Relaxed structures: Na2GaAlO4

In Na2GaAlO4, every Na atom was replaced by Li or Rb. Each began in the structure of Na2GaAlO4, and the atoms and the lattice relaxed within its symmetry.

Na2GaAlO4 (I-4), relaxed in r2SCAN (VASP):
{"group": "I-4", "cell": {"a": 5.089, "c": 7.715}, "sites": [["Al", "2c", 0, 0.5, 0.25], ["Ga", "2b", 0, 0, 0.5], ["Na", "2a", 0, 0, 0], ["Na", "2d", 0, 0.5, 0.75], ["O", "8g", 0.167, 0.258, 0.3715]]}

Na2GaAlO4 (I-4), relaxed in LDA (Quantum ESPRESSO):
{"group": "I-4", "cell": {"a": 5.049, "c": 7.599}, "sites": [["Al", "2c", 0, 0.5, 0.25], ["Ga", "2b", 0, 0, 0.5], ["Na", "2a", 0, 0, 0], ["Na", "2d", 0, 0.5, 0.75], ["O", "8g", 0.1703, 0.2569, 0.3717]]}

Na2GaAlO4 (I-4), relaxed in TM (VASP):
{"group": "I-4", "cell": {"a": 5.171, "c": 7.391}, "sites": [["Al", "2c", 0, 0.5, 0.25], ["Ga", "2b", 0, 0, 0.5], ["Na", "2a", 0, 0, 0], ["Na", "2d", 0, 0.5, 0.75], ["O", "8g", 0.1701, 0.2585, 0.3717]]}

Na2GaAlO4 (I-4), relaxed in WC (SIESTA):
{"group": "I-4", "cell": {"a": 5.164, "c": 7.609}, "sites": [["Al", "2c", 0, 0.5, 0.25], ["Ga", "2b", 0, 0, 0.5], ["Na", "2a", 0, 0, 0], ["Na", "2d", 0, 0.5, 0.75], ["O", "8g", 0.1693, 0.257, 0.3714]]}

Li2GaAlO4 (I-4), relaxed in r2SCAN (VASP):
{"group": "I-4", "cell": {"a": 4.42, "c": 8.513}, "sites": [["Al", "2c", 0, 0.5, 0.25], ["Ga", "2b", 0, 0, 0.5], ["Li", "2a", 0, 0, 0], ["Li", "2d", 0, 0.5, 0.75], ["O", "8g", 0.2183, 0.2589, 0.3711]]}

Li2GaAlO4 (I-4), relaxed in PBEsol (VASP):
{"group": "I-4", "cell": {"a": 4.437, "c": 8.49}, "sites": [["Al", "2c", 0, 0.5, 0.25], ["Ga", "2b", 0, 0, 0.5], ["Li", "2a", 0, 0, 0], ["Li", "2d", 0, 0.5, 0.75], ["O", "8g", 0.2184, 0.2579, 0.3714]]}

Li2GaAlO4 (I-4), relaxed in LDA (Quantum ESPRESSO):
{"group": "I-4", "cell": {"a": 4.357, "c": 8.451}, "sites": [["Al", "2c", 0, 0.5, 0.25], ["Ga", "2b", 0, 0, 0.5], ["Li", "2a", 0, 0, 0], ["Li", "2d", 0, 0.5, 0.75], ["O", "8g", 0.2231, 0.2579, 0.3714]]}

Li2GaAlO4 (I-4), relaxed in TM (VASP):
{"group": "I-4", "cell": {"a": 4.418, "c": 8.503}, "sites": [["Al", "2c", 0, 0.5, 0.25], ["Ga", "2b", 0, 0, 0.5], ["Li", "2a", 0, 0, 0], ["Li", "2d", 0, 0.5, 0.75], ["O", "8g", 0.2219, 0.2592, 0.3709]]}

Li2GaAlO4 (I-4), relaxed in WC (SIESTA):
{"group": "I-4", "cell": {"a": 4.467, "c": 8.522}, "sites": [["Al", "2c", 0, 0.5, 0.25], ["Ga", "2b", 0, 0, 0.5], ["Li", "2a", 0, 0, 0], ["Li", "2d", 0, 0.5, 0.75], ["O", "8g", 0.2205, 0.2579, 0.3712]]}

Rb2GaAlO4 (I-4), relaxed in PBEsol (VASP):
{"group": "I-4", "cell": {"a": 5.677, "c": 7.82}, "sites": [["Al", "2c", 0, 0.5, 0.25], ["Ga", "2b", 0, 0, 0.5], ["O", "8g", 0.0965, 0.2561, 0.3724], ["Rb", "2a", 0, 0, 0], ["Rb", "2d", 0, 0.5, 0.75]]}

Rb2GaAlO4 (I-4), relaxed in TM (VASP):
{"group": "I-4", "cell": {"a": 5.702, "c": 7.768}, "sites": [["Al", "2c", 0, 0.5, 0.25], ["Ga", "2b", 0, 0, 0.5], ["O", "8g", 0.0952, 0.2572, 0.3724], ["Rb", "2a", 0, 0, 0], ["Rb", "2d", 0, 0.5, 0.75]]}

Rb2GaAlO4 (I-4), relaxed in WC (SIESTA):
{"group": "I-4", "cell": {"a": 5.709, "c": 7.719}, "sites": [["Al", "2c", 0, 0.5, 0.25], ["Ga", "2b", 0, 0, 0.5], ["O", "8g", 0.1041, 0.2562, 0.3723], ["Rb", "2a", 0, 0, 0], ["Rb", "2d", 0, 0.5, 0.75]]}
